Relaxed structures: Pd3Ag7

In Pd3Ag7, one Ag atom in 21 (site 3 of 4) was replaced by Zn, Cd or Pt. All runs used one cell of 30 atoms, in which the atoms and the lattice relaxed.

Pd3Ag7 (P-1), relaxed in r2SCAN:
{"group": "P-1", "cell": {"a": 4.071, "b": 5.699, "c": 7.535, "alpha": 101.57, "beta": 105.63, "gamma": 90.06}, "sites": [["Ag", "1c", 0, 0.5, 0], ["Ag", "2i", 0.2001, 0.1037, 0.4003], ["Ag", "2i", 0.3984, 0.6969, 0.7969], ["Ag", "2i", 0.4003, 0.1979, 0.8005], ["Pd", "1a", 0, 0, 0], ["Pd", "2i", 0.2002, 0.6009, 0.4]]}

Pd3Ag7 (P-1), relaxed in PBEsol:
{"group": "P-1", "cell": {"a": 4.019, "b": 5.645, "c": 7.453, "alpha": 78.5, "beta": 74.38, "gamma": 89.95}, "sites": [["Ag", "1c", 0, 0.5, 0], ["Ag", "2i", 0.2002, 0.1027, 0.5998], ["Ag", "2i", 0.3987, 0.6976, 0.2026], ["Ag", "2i", 0.4002, 0.1985, 0.1997], ["Pd", "1a", 0, 0, 0], ["Pd", "2i", 0.2, 0.6001, 0.5995]]}

Zn substituting for Ag (site 3 of 4) in Pd3Ag7 (P-1), 1 in 21, relaxed in r2SCAN:
30
Lattice="1.3036 -4.0644 -5.5385 -7.2848 2.0328 0.0768 1.3034 8.132 -5.5409" pbc="T T T"
Ag -3.578 4.079 -9.332
Pd -0.785 4.138 -8.764
Ag -5.301 6.1 -8.259
Pd -2.545 2.039 -7.687
Pd -2.5 6.101 -7.667
Ag 0.221 2.037 -7.196
Zn 0.154 6.101 -7.207
Ag -4.272 -0.009 -6.592
Ag -4.274 4.08 -6.567
Ag -4.288 8.13 -6.609
Ag -1.478 -0.01 -6.065
Ag -1.499 4.067 -6.051
Ag -1.499 8.142 -6.056
Pd 1.26 4.159 -5.614
Pd 1.261 8.049 -5.62
Pd -5.971 2.027 -5.474
Ag -3.211 -2.04 -4.924
Ag -3.193 2.011 -4.9
Ag -3.22 6.13 -4.893
Ag -0.389 -2.044 -4.414
Ag -0.403 2.032 -4.427
Ag -0.429 6.112 -4.435
Ag -4.874 -0.032 -3.825
Ag -4.901 4.087 -3.821
Pd -2.137 4.071 -3.288
Pd -2.087 -0.073 -3.234
Ag 0.657 4.078 -2.792
Ag -6.611 2.019 -2.718
Pd -3.847 2.025 -2.172
Ag -1.082 2.031 -1.666

Zn substituting for Ag (site 3 of 4) in Pd3Ag7 (P-1), 1 in 21, relaxed in PBEsol:
30
Lattice="1.2695 -4.0165 -5.4908 -7.1989 2.0084 0.052 1.268 8.0281 -5.4876" pbc="T T T"
Ag -3.575 4.023 -9.271
Pd -0.818 4.069 -8.704
Ag -5.275 6.023 -8.2
Pd -2.537 2.01 -7.64
Pd -2.501 6.021 -7.621
Ag 0.196 2.007 -7.134
Zn 0.142 6.022 -7.141
Ag -4.243 -0.01 -6.553
Ag -4.259 8.027 -6.564
Ag -4.244 4.025 -6.531
Ag -1.482 -0.011 -6.019
Ag -1.497 4.016 -6.008
Ag -1.498 8.035 -6.01
Pd 1.233 4.087 -5.548
Pd 1.234 7.962 -5.55
Pd -5.922 2.001 -5.446
Ag -3.187 -2.015 -4.9
Ag -3.173 1.988 -4.88
Ag -3.196 6.047 -4.872
Ag -0.405 -2.019 -4.376
Ag -0.416 2.005 -4.388
Ag -0.437 6.032 -4.396
Ag -4.836 -0.028 -3.81
Ag -4.86 4.031 -3.805
Pd -2.127 4.018 -3.265
Pd -2.086 -0.059 -3.223
Ag 0.639 4.024 -2.761
Ag -6.549 1.994 -2.712
Pd -3.806 2 -2.17
Ag -1.073 2.006 -1.651

Cd substituting for Ag (site 3 of 4) in Pd3Ag7 (P-1), 1 in 21, relaxed in r2SCAN:
30
Lattice="1.2802 -4.0784 -5.5619 -7.2995 2.0404 0.0425 1.2784 8.1582 -5.5633" pbc="T T T"
Ag -3.643 4.077 -9.41
Pd -0.868 4.09 -8.872
Ag -5.366 6.113 -8.319
Pd -2.592 2.038 -7.756
Pd -2.592 6.116 -7.744
Ag 0.181 2.042 -7.232
Cd 0.161 6.119 -7.243
Ag -4.308 0.001 -6.631
Ag -4.318 4.079 -6.633
Ag -4.297 8.162 -6.638
Ag -1.51 0.002 -6.119
Ag -1.535 4.061 -6.103
Ag -1.524 8.175 -6.104
Pd 1.269 4.1 -5.583
Pd 1.273 8.138 -5.584
Pd -6.017 2.041 -5.528
Ag -3.231 -2.033 -4.952
Ag -3.234 2.035 -4.952
Ag -3.238 6.12 -4.954
Ag -0.413 -2.037 -4.47
Ag -0.428 2.04 -4.453
Ag -0.446 6.117 -4.434
Ag -4.922 4.086 -3.852
Ag -4.917 -0.003 -3.849
Pd -2.139 -0.006 -3.311
Pd -2.153 4.078 -3.318
Ag -6.636 2.05 -2.755
Ag 0.641 4.077 -2.788
Pd -3.864 2.043 -2.192
Ag -1.089 2.04 -1.683

Cd substituting for Ag (site 3 of 4) in Pd3Ag7 (P-1), 1 in 21, relaxed in PBEsol:
30
Lattice="1.2473 -4.0286 -5.5148 -7.2138 2.0153 0.019 1.2435 8.0494 -5.5099" pbc="T T T"
Ag -3.635 4.019 -9.348
Pd -0.895 4.028 -8.803
Ag -5.334 6.03 -8.264
Pd -2.582 2.007 -7.707
Pd -2.588 6.033 -7.695
Ag 0.157 2.011 -7.17
Cd 0.142 6.036 -7.176
Ag -4.278 -0.001 -6.594
Ag -4.287 4.022 -6.596
Ag -4.268 8.054 -6.595
Ag -1.513 0 -6.069
Ag -1.535 4.006 -6.054
Ag -1.527 8.065 -6.053
Pd 1.248 -0.001 -5.52
Pd 1.239 4.036 -5.526
Pd 1.241 8.036 -5.524
Ag -3.208 -2.008 -4.929
Ag -3.212 2.008 -4.929
Ag -3.215 6.037 -4.93
Ag -0.428 -2.012 -4.431
Ag -0.44 2.011 -4.414
Ag -0.456 6.034 -4.395
Ag -4.877 -0.002 -3.836
Ag -4.88 4.03 -3.838
Pd -2.134 -0.002 -3.291
Pd -2.143 4.024 -3.293
Ag -6.57 2.024 -2.751
Ag 0.624 4.022 -2.76
Pd -3.822 2.017 -2.189
Ag -1.08 2.013 -1.667

Pt substituting for Ag (site 3 of 4) in Pd3Ag7 (P-1), 1 in 21, relaxed in r2SCAN:
30
Lattice="1.1948 -4.0657 -5.5636 -7.2398 2.0362 -0.0574 1.1871 8.1238 -5.5597" pbc="T T T"
Ag -3.746 4.077 -9.468
Pd -0.984 4.072 -8.91
Ag 1.785 4.074 -8.336
Pd -2.675 2.035 -7.81
Pd -2.644 6.096 -7.81
Ag 0.085 2.02 -7.263
Pt 0.076 6.092 -7.258
Ag -4.369 -0.005 -6.715
Ag -4.368 4.078 -6.702
Ag -4.385 8.121 -6.716
Ag -1.583 -0.004 -6.156
Ag -1.577 4.075 -6.161
Ag -1.586 8.115 -6.164
Pd -6.041 2.032 -5.617
Pd 1.176 4.081 -5.571
Pd 1.176 8.106 -5.578
Ag -3.273 -2.043 -5.04
Ag -3.269 2.033 -5.023
Ag -3.289 6.108 -5.006
Ag -0.487 -2.041 -4.462
Ag -0.489 2.031 -4.471
Ag -0.494 6.101 -4.481
Ag -4.925 -0.013 -3.935
Ag -4.948 4.065 -3.92
Pd -2.17 -0.012 -3.358
Pd -2.19 4.066 -3.364
Ag 0.586 -0.021 -2.779
Ag 0.595 4.067 -2.784
Pd -3.866 2.025 -2.263
Ag -1.112 2.041 -1.69

Pt substituting for Ag (site 3 of 4) in Pd3Ag7 (P-1), 1 in 21, relaxed in PBEsol:
30
Lattice="1.179 -4.0184 -5.513 -7.1651 2.0117 -0.0607 1.1701 8.0198 -5.5025" pbc="T T T"
Ag -3.717 4.02 -9.385
Pd -0.984 4.017 -8.821
Ag 1.761 4.018 -8.257
Pd -2.648 2.006 -7.742
Pd -2.62 6.017 -7.739
Ag 0.082 1.992 -7.189
Pt 0.068 6.013 -7.184
Ag -4.326 -0.008 -6.658
Ag -4.341 8.017 -6.656
Ag -4.327 4.023 -6.644
Ag -1.571 -0.007 -6.095
Ag -1.568 4.019 -6.095
Ag -1.576 8.013 -6.096
Pd -5.983 2.004 -5.568
Pd 1.16 4.028 -5.517
Pd 1.159 8.001 -5.52
Ag -3.242 -2.019 -4.999
Ag -3.24 2.005 -4.982
Ag -3.258 6.028 -4.964
Ag -0.485 -2.017 -4.421
Ag -0.489 2.004 -4.425
Ag -0.496 6.021 -4.43
Ag -4.88 -0.013 -3.905
Ag -4.901 4.014 -3.888
Pd -2.154 -0.013 -3.324
Pd -2.174 4.013 -3.327
Ag 0.58 -0.02 -2.754
Ag 0.586 4.014 -2.756
Pd -3.823 1.999 -2.247
Ag -1.098 2.014 -1.672
